Zn4As7P (P1)

This crystal was modelled from ZnP2 (Pna21) by replacing 87.5% of the P by As in an ordered pattern.

The geometry is from r2SCAN (VASP, 450 eV cutoff). Single-point runs followed with the hybrid HSE06 (VASP). Values from PBEsol (VASP) follow a separate relaxation.

Computing times, on virtual CPUs of a shared Intel Xeon server
Method | k-points | One run
r2SCAN (VASP) | 3×5×5 | 3.4 min on 8 CPUs
PBEsol (VASP) | 3×5×5 | 4.2 min on 1 CPU
B1WC (VASP) | 2×3×3 | 2.5 min on 12 CPUs
HSE06 (VASP) | 2×3×3 | 4.4 min on 12 CPUs
One run is the wall time to compute the 12-atom cell from scratch, at fixed geometry with those k-points, plus any analysis of its bands, orbitals and charges, which differs between methods. Semilocal runs correct the energies, forces and stresses of HSE06 (VASP) for a coarse k-mesh, and a single run's time leaves them out.

The formation energy's elemental references include orthorhombic P. Optical values are for the mean permittivity over polarisations, from direct transitions, broadened by 0.1 eV or more, and lack excitons, local fields and phonons. They have a k-mesh of their own (4×8×8), which can leave them a few per cent off. For HSE06 they come from the transitions of r2SCAN, all moved by the difference between the direct gaps, which can jump by a few tenths of an eV where that gap changes its k-point or its bands. The onset of absorption is not the band gap. In tests on known crystals, it was typically 23% too low in PBEsol and 8% too low in r2SCAN, but 9% too high with the hybrid HSE06. In tests on transparent crystals, the index at 589 nm was typically 11% too high in PBEsol and 6% too high in r2SCAN, and 3 or 4% off with the hybrid HSE06. The HSE06 k-mesh is coarse, which can put its gap about 0.05 eV off.

Triclinic, P1 (No. 1), with a = 5.316 Å, b = 5.354 Å, c = 9.641 Å, α = 90.0°, β = 90.0°, γ = 90.1°
As (0.161, 0.243, 0.003), (0.661, 0.754, 0.997), (0.162, 0.253, 0.503), (0.331, 0.574, 0.143), (0.830, 0.424, 0.857), (0.825, 0.071, 0.362), (0.337, 0.917, 0.637)
P (0.662, 0.754, 0.497)
Zn (0.000, 0.896, 0.148), (0.501, 0.098, 0.852), (0.508, 0.413, 0.359), (0.990, 0.604, 0.641)

Its r2SCAN energy of mixing from ZnP2 and ZnAs2 in the Pna21 structure is +8 meV/atom.

Property | Method and value
Band gap (eV) | r2SCAN gives 1.29, HSE06 gives 1.72, PBEsol gives 0.97
Formation energy (eV/atom) | r2SCAN gives −0.229, PBEsol gives −0.107
Volume per atom (Å³) | r2SCAN gives 22.86, PBEsol gives 22.64
Onset of strong absorption (10 per μm), in eV | r2SCAN gives 1.95, HSE06 gives 2.37, PBEsol gives 1.62
Reflectance at 589 nm (%) | r2SCAN gives 37.7, HSE06 gives 33.8, PBEsol gives 42.9

In r2SCAN the gap is indirect; the valence edge is mainly As p; the conduction edge is mainly As p and As s.